Pd4Si (P4/nbm)

The starting structure is a calculated one from the Open Quantum Materials Database.

The geometry is from r2SCAN (our DFT code, 500 eV cutoff) under symmetry constraints. Single-point runs followed with the hybrid HSE06 (our DFT code). Values from PBEsol (our DFT code) and the machine-learned potential PET-OMAD-S follow a separate relaxation.

Computing times, on virtual CPUs of a shared AMD EPYC server
Method | k-points | One run
r2SCAN (our DFT code) | 6×6×6 | 78 s on 1 CPU
r2SCAN (VASP) | 6×6×6 | not given
PBEsol (our DFT code) | 6×6×6 | 47 s on 1 CPU
MS-B86bl (VASP) | 6×6×6 | not given
r2SCAN (our DFT code, second run) | 6×6×6 | 49 s on 1 CPU
HSE06 (our DFT code) | 6×6×6 | 1.9 min on 6 CPUs
HISS (our DFT code) | 6×6×6 | 84 s on 6 CPUs
PET-OMAD-S | n/a | under 1 s on 1 CPU
One run is the wall time to compute the 10-atom cell from scratch, at fixed geometry with those k-points, plus any analysis of its bands, orbitals and charges, which differs between methods.

HSE06 tends to make a metal's bands too wide and its moments too large, so a GGA is often nearer to measurement. The density of states is a broadened average over interpolated bands, and can be 20% or more from the value at the Fermi level itself.

The crystal is tetragonal (P4/nbm). Its primitive cell in POSCAR format:
Pd4Si
1.0
5.5425 0 0
0 5.5425 0
0 0 4.8905
Si Pd
2 8
Direct
0 0 0
0.5 0.5 0
0.8282 0.6718 0.2588
0.6718 0.8282 0.7412
0.3282 0.8282 0.2588
0.1718 0.6718 0.7412
0.1718 0.3282 0.2588
0.3282 0.1718 0.7412
0.6718 0.1718 0.2588
0.8282 0.3282 0.7412

Property | Method and value
Formation energy (eV/atom) | r2SCAN gives −0.461, PBEsol gives −0.467, PET-OMAD-S gives −0.487
Volume per atom (Å³) | r2SCAN gives 15.02, PBEsol gives 14.71, PET-OMAD-S gives 14.68
Bulk modulus (GPa) | PBEsol gives 185, PET-OMAD-S gives 182
Density of states at E_F (states/eV per atom) | r2SCAN gives 0.41, HSE06 gives 0.32, PBEsol gives 0.46
Shear modulus (GPa) | PBEsol gives 41, PET-OMAD-S gives 48
Debye temperature from elasticity (K) | PBEsol gives 274, PET-OMAD-S gives 295
Highest phonon at Γ (cm⁻¹) | PBEsol gives 379, PET-OMAD-S gives 383

It has no band gap in r2SCAN. It has none in HSE06 or HISS either.

At 0 K, PBEsol finds no imaginary vibration at the zone centre.